Relaxed structures: Rb3TaO8

In Rb3TaO8, every Rb atom was replaced by Na, K or Cs. Each began in the structure of Rb3TaO8, and the atoms and the lattice relaxed within its symmetry.

Na3TaO8 (I-42m), unstable to distortion according to a learned potential, relaxed in LDA (Quantum ESPRESSO):
{"group": "I-42m", "cell": {"a": 6.081, "c": 7.459}, "sites": [["Na", "2b", 0, 0, 0.5], ["Na", "4d", 0, 0.5, 0.25], ["O", "8i", 0.1579, 0.1579, 0.1972], ["O", "8i", 0.2349, 0.2349, 0.0181], ["Ta", "2a", 0, 0, 0]]}

Cs3TaO8 (I-42m), relaxed in LDA (Quantum ESPRESSO):
{"group": "I-42m", "cell": {"a": 7.229, "c": 7.901}, "sites": [["Cs", "2b", 0, 0, 0.5], ["Cs", "4d", 0, 0.5, 0.25], ["O", "8i", 0.1324, 0.1324, 0.1852], ["O", "8i", 0.1997, 0.1997, 0.0192], ["Ta", "2a", 0, 0, 0]]}

Cs3TaO8 (I-42m), held on the lattice of Rb3TaO8, relaxed in r2SCAN (VASP):
{"group": "I-42m", "cell": {"a": 7.103, "c": 7.976}, "sites": [["Cs", "2b", 0, 0, 0.5], ["Cs", "4d", 0, 0.5, 0.25], ["O", "8i", 0.1343, 0.1343, 0.1835], ["O", "8i", 0.2037, 0.2037, 0.0168], ["Ta", "2a", 0, 0, 0]]}

Cs3TaO8 (I-42m), held on the lattice of Rb3TaO8, relaxed in LDA (Quantum ESPRESSO):
{"group": "I-42m", "cell": {"a": 6.921, "c": 7.645}, "sites": [["Cs", "2b", 0, 0, 0.5], ["Cs", "4d", 0, 0.5, 0.25], ["O", "8i", 0.1367, 0.1367, 0.1899], ["O", "8i", 0.2071, 0.2071, 0.0188], ["Ta", "2a", 0, 0, 0]]}
